Crystal record: Sc2Ir5CoB2 (P4/mbm)

The starting structure is Materials Project mp-1208990.

Method
VASP relaxed the atoms and the lattice in PBE, with PBE PAW potentials (B, Sc_sv, Co, Ir), a 520 eV cutoff, Gaussian smearing of 0.1 eV and 3×3×9 k-points along the computed cell's own vectors. The spins are collinear and spin–orbit coupling is left out, so no moment has an orbital part. An atom's moment is the part within a sphere round it, so the atoms' moments needn't add up to the cell's. In a test, such moments on V to Ni lay typically 0.2 to 0.4 μB from measured ordered moments. In a test, a search of spin orders like the one below ended with antiparallel spins for three in four known antiferromagnets, and with parallel ones for seven in eight ferromagnets.

Computing times, on virtual CPUs of a shared Intel Xeon server
Method | k-points | Work | Runs | Total CPU time
PBE (VASP) | 3×3×9 | 1 cell of 20 atoms, relaxed | 3 | 60 min
A total includes any relaxation, mostly from another method's geometry, and further runs for band edges, spin states, other properties or references, whose cells and meshes can differ.

The PBE formation energy is against the pure elements, each relaxed by the same method, and has no fitted corrections. In a test on known compounds, such values lay typically 0.05 eV per atom from measured enthalpies, and over 0.18 in one case of ten. It doesn't show whether the crystal is stable against other compounds.

Structure
The crystal is tetragonal, P4/mbm (No. 127), with a = 9.394 Å, c = 3.036 Å. These and the sites are of the conventional cell, and the computed one has 20 atoms.

Element | Site | Position | Spin moment in PBE (μB)
B | 4g | 0.3743, 0.1257, 0 | 0.00
Sc | 4g | 0.1769, 0.3231, 0 | 0.02
Co | 2a | 0, 0, 0 | 1.98
Ir | 8j | 0.2159, 0.0693, 1/2 | 0.20
Ir | 2c | 0, 1/2, 1/2 | 0.06

Results
Property | Method and value
Net spin moment of the 20-atom cell | PBE gives 5.86 μB
Formation energy | PBE gives −0.656 eV/atom
Volume | PBE gives 13.39 Å³ per atom

In PBE the state given has parallel spins, and no gap or one of under 0.1 eV. Its spins started with sizes of 2.5 μB on Co. The crystal was first relaxed from a start with parallel spins, and one other pattern of signs was then tried at that geometry. The first state is the one given. The other had antiparallel spins that cancel, and lay 20 meV per atom of Co above it. An order that wasn't tried may lie lower. The relaxation kept the symmetry of the atoms and their starting spins. Any distortions of under 0.02 Å were then averaged out.

Experiment
The measured saturation moment per atom is 0.12 μB (Nagelschmitz et al., 1998; it includes the orbital moment), while PBE gives 0.29 μB.